Crystal record: Pd7CuP2 (I4/mmm)

The starting structure is a calculated one from the Alexandria database (agm005870162).

r2SCAN: meta-GGA DFT (our DFT code), gave the structure
HSE06: hybrid DFT (our DFT code), at the r2SCAN geometry
PBEsol: plane-wave DFT (our DFT code), relaxed for itself

Computing times, on virtual CPUs of a shared AMD EPYC server
Method | k-points | One run
r2SCAN (our DFT code) | 8×8×8 | 75 s on 1 CPU
r2SCAN (VASP) | 8×8×8 | not given
PBEsol (our DFT code) | 8×8×8 | 42 s on 1 CPU
r2SCAN+SOC (our DFT code) | 8×8×8 | 1.8 min on 2 CPUs
HSE06 (our DFT code) | 8×8×8 | 58 s on 16 CPUs
One run is the wall time to compute the 10-atom cell from scratch, at fixed geometry with those k-points, plus any analysis of its bands, orbitals and charges, which differs between methods.

The formation energy's elemental references include orthorhombic P. HSE06 tends to make a metal's bands too wide and its moments too large, so a GGA is often nearer to measurement. The density of states is a broadened average over interpolated bands, and can be 20% or more from the value at the Fermi level itself.

data_Pd7CuP2
_symmetry_space_group_name_H-M 'I4/mmm'
_symmetry_Int_Tables_number 139
_cell_length_a 3.919
_cell_length_b 3.919
_cell_length_c 19.241
_cell_angle_alpha 90
_cell_angle_beta 90
_cell_angle_gamma 90
loop_
_atom_site_label
_atom_site_fract_x
_atom_site_fract_y
_atom_site_fract_z
P1 0 0 0.1696
Cu1 0 0 0.5
Pd1 0 0 0
Pd2 0 0.5 0.25
Pd3 0 0.5 0.1017

Formation energy (eV/atom): r2SCAN gives −0.385, PBEsol gives −0.396
Volume per atom (Å³): r2SCAN gives 14.78, PBEsol gives 14.45
Bulk modulus (GPa): PBEsol gives 188
Density of states at E_F (states/eV per atom): r2SCAN gives 0.48, HSE06 gives 0.35, PBEsol gives 0.49
Shear modulus (GPa): PBEsol gives 59
Debye temperature from elasticity (K): PBEsol gives 335

It has no band gap in r2SCAN. It has none in HSE06 either. With 10×10×10 k-points in place of 8×8×8, r2SCAN gives a density of states at E_F of 0.44 states/eV per atom.

At 0 K, PBEsol finds no imaginary vibration at the zone centre, though the machine-learned potential PET-MAD-S 1.6 finds it unstable, with imaginary vibration in a supercell of 40 atoms (down to 32i cm⁻¹).